Relaxed structures: IrCo3Si4

Shear strain was applied to IrCo3Si4 between [0001] and [1-100]. The strain is the decrease of the right angle between them, in hundredths of a radian. Indices refer to the conventional cell of the ordered crystal (R3). On the cubic axes of the simpler crystal in which Co and Ir aren't told apart, [0001] is of the type <111> and [1-100] is of the type <211>. Only the atoms relaxed in the strained cells.

IrCo3Si4 (R3), relaxed in revPBE (SIESTA):
{"group": "R3", "cell": {"a": 6.433, "c": 7.908}, "sites": [["Co", "9b", 0.1023, 0.697, 0.5503], ["Ir", "3a", 0, 0, 0.3572], ["Si", "3a", 0, 0, 0.6674], ["Si", "9b", 0.0326, 0.2634, 0.1082]]}

IrCo3Si4 (R3), +1.5% shear strain between [0001] and [1-100], relaxed in r2SCAN (VASP):
8
Lattice="2.6135 1.8505 3.1714 2.5723 -3.6426 0 2.6135 1.8505 -3.1714" pbc="T T T"
Si 3.449 0.588 -2.236
Co 4.282 -1.632 -1.618
Co 4.313 2.258 -0.635
Ir 2.787 0.02 0.002
Si 5.212 0.046 0
Si 3.418 -2.2 0.634
Si 3.453 1.685 1.605
Co 4.284 -0.53 2.249

IrCo3Si4 (R3), +1.5% shear strain between [0001] and [1-100], relaxed in PBE (VASP):
8
Lattice="2.634 1.8682 3.2018 2.5925 -3.6775 0 2.634 1.8682 -3.2018" pbc="T T T"
Si 3.477 0.595 -2.252
Co 4.314 -1.65 -1.633
Co 4.344 2.279 -0.644
Ir 2.81 0.02 0.002
Si 5.252 0.046 -0.001
Si 3.448 -2.217 0.635
Si 3.481 1.695 1.619
Co 4.317 -0.532 2.273

IrCo3Si4 (R3), +1.5% shear strain between [0001] and [1-100], relaxed in revPBE (SIESTA):
8
Lattice="2.6499 1.8768 3.2165 2.608 -3.6944 0 2.6499 1.8768 -3.2165" pbc="T T T"
Si 3.5 0.597 -2.262
Co 4.34 -1.655 -1.637
Co 4.371 2.287 -0.646
Ir 2.825 0.021 0.002
Si 5.278 0.045 0
Si 3.469 -2.225 0.638
Si 3.504 1.702 1.626
Co 4.344 -0.535 2.279

IrCo3Si4 (R3), +3% shear strain between [0001] and [1-100], relaxed in r2SCAN (VASP):
8
Lattice="2.6273 1.87 3.1714 2.5448 -3.6231 0 2.6273 1.87 -3.1714" pbc="T T T"
Si 3.457 0.613 -2.233
Co 4.271 -1.6 -1.624
Co 4.332 2.286 -0.635
Ir 2.787 0.039 0.004
Si 5.212 0.092 -0.001
Si 3.396 -2.179 0.635
Si 3.466 1.71 1.603
Co 4.276 -0.495 2.251

IrCo3Si4 (R3), +3% shear strain between [0001] and [1-100], relaxed in PBE (VASP):
8
Lattice="2.6479 1.8879 3.2018 2.5647 -3.6578 0 2.6479 1.8879 -3.2018" pbc="T T T"
Si 3.485 0.62 -2.249
Co 4.303 -1.618 -1.638
Co 4.363 2.308 -0.645
Ir 2.811 0.04 0.005
Si 5.252 0.092 -0.001
Si 3.426 -2.195 0.636
Si 3.494 1.721 1.618
Co 4.309 -0.497 2.274

IrCo3Si4 (R3), +3% shear strain between [0001] and [1-100], relaxed in revPBE (SIESTA):
8
Lattice="2.6638 1.8966 3.2165 2.5801 -3.6746 0 2.6638 1.8966 -3.2165" pbc="T T T"
Si 3.509 0.622 -2.258
Co 4.328 -1.622 -1.643
Co 4.389 2.316 -0.646
Ir 2.826 0.041 0.004
Si 5.278 0.09 0
Si 3.448 -2.202 0.638
Si 3.518 1.728 1.624
Co 4.335 -0.499 2.281

IrCo3Si4 (R3), +4.5% shear strain between [0001] and [1-100], relaxed in r2SCAN (VASP):
8
Lattice="2.641 1.8895 3.1714 2.5173 -3.6037 0 2.641 1.8895 -3.1714" pbc="T T T"
Si 3.466 0.639 -2.231
Co 4.259 -1.567 -1.629
Co 4.35 2.316 -0.635
Ir 2.788 0.059 0.007
Si 5.212 0.137 0
Si 3.374 -2.158 0.635
Si 3.479 1.736 1.601
Co 4.269 -0.461 2.252

IrCo3Si4 (R3), +4.5% shear strain between [0001] and [1-100], relaxed in PBE (VASP):
8
Lattice="2.6618 1.9075 3.2018 2.537 -3.6382 0 2.6618 1.9075 -3.2018" pbc="T T T"
Si 3.493 0.645 -2.247
Co 4.291 -1.585 -1.644
Co 4.381 2.337 -0.645
Ir 2.812 0.06 0.007
Si 5.252 0.137 0
Si 3.405 -2.174 0.636
Si 3.507 1.747 1.616
Co 4.302 -0.461 2.276

IrCo3Si4 (R3), +4.5% shear strain between [0001] and [1-100], relaxed in revPBE (SIESTA):
8
Lattice="2.6777 1.9163 3.2165 2.5523 -3.6549 0 2.6777 1.9163 -3.2165" pbc="T T T"
Si 3.517 0.649 -2.256
Co 4.316 -1.59 -1.647
Co 4.408 2.345 -0.647
Ir 2.827 0.061 0.007
Si 5.278 0.136 0
Si 3.426 -2.181 0.639
Si 3.531 1.754 1.621
Co 4.328 -0.464 2.283
